Relaxed structures: NaBaCeAsO6

Biaxial strain was applied to NaBaCeAsO6 in the (001) plane. Positive strain is tensile. The atoms and the rest of the lattice relaxed, so that the only stress is the imposed one.

NaBaCeAsO6 (F-43m), -1.5% biaxial strain in the (001) plane, relaxed in PBEsol (VASP):
{"group": "I-4m2", "cell": {"a": 5.663, "c": 8.202}, "sites": [["As", "2b", 0, 0, 0.5], ["Ba", "2c", 0, 0.5, 0.25], ["Ce", "2a", 0, 0, 0], ["Na", "2d", 0, 0.5, 0.75], ["O", "4e", 0, 0, 0.272], ["O", "8g", 0.2293, 0.2293, 0.5]]}

NaBaCeAsO6 (F-43m), -3% biaxial strain in the (001) plane, relaxed in PBEsol (VASP):
{"group": "I-4m2", "cell": {"a": 5.577, "c": 8.282}, "sites": [["As", "2b", 0, 0, 0.5], ["Ba", "2c", 0, 0.5, 0.25], ["Ce", "2a", 0, 0, 0], ["Na", "2d", 0, 0.5, 0.75], ["O", "4e", 0, 0, 0.2728], ["O", "8g", 0.2298, 0.2298, 0.5]]}

NaBaCeAsO6 (F-43m), -4.5% biaxial strain in the (001) plane, relaxed in PBEsol (VASP):
{"group": "I-4m2", "cell": {"a": 5.49, "c": 8.371}, "sites": [["As", "2b", 0, 0, 0.5], ["Ba", "2c", 0, 0.5, 0.25], ["Ce", "2a", 0, 0, 0], ["Na", "2d", 0, 0.5, 0.75], ["O", "4e", 0, 0, 0.2736], ["O", "8g", 0.2302, 0.2302, 0.5]]}

NaBaCeAsO6 (F-43m), -4.5% biaxial strain in the (001) plane, other dimensions held, relaxed in PBEsol (VASP):
{"group": "I-4m2", "cell": {"a": 5.49, "c": 8.131}, "sites": [["As", "2b", 0, 0, 0.5], ["Ba", "2c", 0, 0.5, 0.25], ["Ce", "2a", 0, 0, 0], ["Na", "2d", 0, 0.5, 0.75], ["O", "4e", 0, 0, 0.2722], ["O", "8g", 0.2299, 0.2299, 0.5]]}
